Computed properties of AgLaCu (P4/nmm)

This crystal was built from MgLaCu (P4/nmm) by replacing Mg by Ag.

Our DFT code relaxed the cell in r2SCAN, with our DFT code's soft PAW datasets, plane waves to 500 eV, Gaussian smearing of 0.1 eV. A copy was also relaxed with the hybrid HSE06 (our DFT code).

Computing times, on virtual CPUs of a shared AMD EPYC server
Method | k-points | One run
r2SCAN (our DFT code) | 10×10×5 | 47 s on 1 CPU
r2SCAN+SOC (our DFT code) | 10×10×5 | 90 s on 4 CPUs
MS0 (VASP) | 10×10×5 | not given
HSE06 (our DFT code) | 8×8×4 | 43 s on 6 CPUs
One run is the wall time to compute the 6-atom cell from scratch, at fixed geometry with those k-points, plus any analysis of its bands, orbitals and charges, which differs between methods.

The plasma energy is the unscreened one, from the bands' slopes on the Fermi surface, which was sampled on a fine grid of its own, and not on the k-mesh. It is not the plasmon's energy, which is shifted by transitions between bands. Among metals that have been measured, Drude fits to optical data mostly come within 10% of such values for simple and noble metals. They are up to about 40% lower for transition metals and their compounds, and lower still for strongly correlated ones. The mean over directions is a root mean square, and can be far from the value in any one direction: here the values in the basal plane and along c differ by a factor of up to 1.6. The resistivity is only the part that phonons cause in a perfect, ordered crystal, by the Boltzmann equation with harmonic phonons and no thermal expansion. In tests, half of 74 compounds measured 1.1 to 2 times r2SCAN's value, or 1.2 to 2.1 times PBEsol's, in part from their defects. A quarter measured more, carbides often several times as much, and a few about a third less than was computed. With a mean free path under about 3 nm a real metal's resistivity begins to saturate. That is left out, and may be why PBEsol puts titanium's and vanadium's about 25% high. Vanadium's is 60% high in r2SCAN, which makes its coupling too strong. The mean over directions is the inverse of the mean conductivity, and is near a polycrystal's value. HSE06 tends to make a metal's bands too wide and its moments too large, so a GGA is often nearer to measurement.

Tetragonal, P4/nmm (No. 129, origin choice 1), with a = 4.202 Å, c = 7.709 Å
Ag 2a (0, 0, 0)
Cu 2c (0, 1/2, 0.234)
La 2c (1/2, 0, 0.324)

Property | r2SCAN | HSE06
Formation energy (eV/atom) | −0.128 | −0.143
Volume per atom (Å³) | 22.68 | 23.31
Resistivity from phonons at 300 K (mean over directions), in μΩ cm | 54.4 | n/a
Drude plasma energy (mean over directions), in eV | 4.33 | n/a

It has no band gap in r2SCAN. It has none in HSE06 either. The machine-learned potential PET-OMAD-S has no result, as it relaxes the parent to another structure.

At 0 K, r2SCAN finds no imaginary vibration in a supercell of 108 atoms.